Computed properties of CsYTlInI6 (R3)

CsYTlInI6 was derived from CsYTl2Cl6 (R3) by replacing Cl by I, then replacing 50% of the Tl by In in an ordered pattern.

Structure relaxed by r2SCAN in our DFT code. Also run on that structure: G0W0@HSE06 (VASP). Relaxed separately: PBEsol (our DFT code).

Computing times, on virtual CPUs of a shared AMD EPYC server
Method | k-points | One run
r2SCAN (our DFT code) | 4×4×4 | 89 s on 1 CPU
PBEsol (our DFT code) | 4×4×4 | 65 s on 1 CPU
TASK (VASP) | 4×4×4 | not given
r2SCAN+SOC (our DFT code) | 4×4×4 | 65 s on 4 CPUs
DD-PBE0 (VASP) | 2×2×2 | not given
HSE06 (VASP) | 2×2×2 | not given
G0W0@HSE06 (VASP) | 1×1×1 | not given
evGW0@r2SCAN (VASP) | 2×2×2 | not given
One run is the wall time to compute the 10-atom cell from scratch, at fixed geometry with those k-points, plus any analysis of its bands, orbitals and charges, which differs between methods. One run of DD-PBE0 (VASP) leaves out the run for its permittivity.

The G0W0@HSE06 gap is rough, as its basis and k-mesh aren't fully converged. Spin-orbit coupling is left out of the properties listed below, though the crystal holds I and Tl. The formation energy's elemental references include the I2 molecule.

data_CsYTlInI6
_symmetry_space_group_name_H-M 'R3'
_symmetry_Int_Tables_number 146
_cell_length_a 8.651
_cell_length_b 8.651
_cell_length_c 23.182
_cell_angle_alpha 90
_cell_angle_beta 90
_cell_angle_gamma 120
loop_
_atom_site_label
_atom_site_fract_x
_atom_site_fract_y
_atom_site_fract_z
I1 0.0447 0.3738 0.1129
I2 0.2883 0.3662 0.2669
Y1 0 0 0.5191
Cs1 0 0 0.0048
In1 0 0 0.192
Tl1 0 0 0.7112

Property | Method and value
Band gap (eV) | r2SCAN gives 2.87, G0W0@HSE06 gives 4.44, PBEsol gives 2.33
Formation energy (eV/atom) | r2SCAN gives −1.403, PBEsol gives −1.250
Volume per atom (Å³) | r2SCAN gives 50.08, PBEsol gives 47.09
Bulk modulus (GPa) | PBEsol gives 11
Harmonic-mean hole mass (m_e) | r2SCAN gives 0.93, PBEsol gives 0.76

In r2SCAN the gap is indirect; the valence edge is mainly I p and In s; the conduction edge is mainly Y d. The self-consistent evGW0@r2SCAN in the program VASP gives a band gap of 4.49 eV.

At 0 K, r2SCAN finds a vibration that is very soft or unstable.